Crystal record: NiAg2Mn2O6 (R3)

This crystal was built from MgAg2Mn2O6 (R-3) by replacing Mg by Ni.

Method
HSE06: hybrid DFT (VASP), gave the structure
G0W0@HSE06: many-body GW (VASP), at the HSE06 geometry

Computing times, on virtual CPUs of a shared AMD EPYC server
Method | k-points | One run
HSE06 (VASP) | 3×3×3 | not given
r2SCAN (VASP) | 7×7×7 | not given
rMS-RPBEl (VASP) | 7×7×7 | not given
r2SCAN+rVV10 (VASP) | 7×7×7 | not given
SCAN0 (VASP) | 3×3×3 | not given
G0W0@HSE06 (VASP) | 3×3×3 | not given
evGW@r2SCAN (VASP) | 3×3×3 | not given
PBEsol+DMFT (w2dynamics) | 8×8×8 | 27 min on 8 CPUs
One run is the wall time to compute the 11-atom cell from scratch, at fixed geometry with those k-points, plus any analysis of its bands, orbitals and charges, which differs between methods. Semilocal runs correct the energies, forces and stresses of HSE06 (VASP) and SCAN0 (VASP) for a coarse k-mesh, and a single run's time leaves them out. DMFT's k-points and times are for primitive cells, which can have fewer atoms, and one run covers its bands and all the iterations of its loop.

To within 0.02 Å, the relaxed crystal has the higher symmetry R-3. A machine-learned potential finds that this structure, once disturbed, distorts and gains at least 66 meV per atom. In a test of crystals so near a higher symmetry, about one in twenty had stopped over 1 meV per atom short of its minimum. The G0W0@HSE06 gap is rough, as its basis and k-mesh aren't fully converged. The formation energy's elemental references include antiferromagnetic fcc Mn. The HSE06 k-mesh is coarse, which can put its gap about 0.05 eV off. Bulk NiAg2Mn2O6 was computed with one antiparallel order, which can lower its symmetry. At its relaxed geometry under PBEsol, the parallel order ends about 25 meV per magnetic atom higher, and no other order was tried.

Properties
Method | Band gap (eV) | Formation energy (eV/atom) | Spin moment per atom (μB) | Volume per atom (Å³)
HSE06 | 2.93 | −1.205 | 0.18 | 11.52
G0W0@HSE06 | 3.24 | n/a | n/a | n/a

evGW@r2SCAN tends to overestimate gaps. The self-consistent evGW@r2SCAN in the program VASP gives a band gap of 3.22 eV. Local-orbital AM05 in the program SIESTA disagrees on the band gap, giving 0.70 eV. PBEsol in the program VASP disagrees on the band gap, giving 0.74 eV. Dynamical mean-field theory (PBEsol+DMFT in w2dynamics; U = 6.8 eV and J = 0.76 eV on Mn d; U = 8.9 eV and J = 0.93 eV on Ni d; a static U of 8 eV on O p) describes the paramagnet at 600 K. Such results depend on U and J, and a gap is typically 0.6 eV off. The paramagnet is an insulator, whose states are 33% Ni and Mn d just below the gap and 73% just above. It has a gap of about 2.1 eV and unscreened d moments of up to 3.0 μB.

Stability
At 0 K, the machine-learned potential SevenNet-0 finds a vibration that is very soft or unstable.

Structure
The crystal is trigonal (R3). Its primitive cell in fractional coordinates:
a, b, c = 5.011, 5.011, 6.507 Å; α, β, γ = 90°, 112.65°, 120°
O 0.7565 0.0523 0.1736
O 0.2438 0.9482 0.8264
O 0.4694 0.4171 0.1736
O 0.5308 0.5826 0.8264
O 0.1213 0.7042 0.1736
O 0.8782 0.2956 0.8264
Ni 0 0 0.0001
Mn 0.3274 0.6637 0.9911
Mn 0.6727 0.3363 0.009
Ag 0.6749 0.8375 0.5124
Ag 0.3251 0.1626 0.4877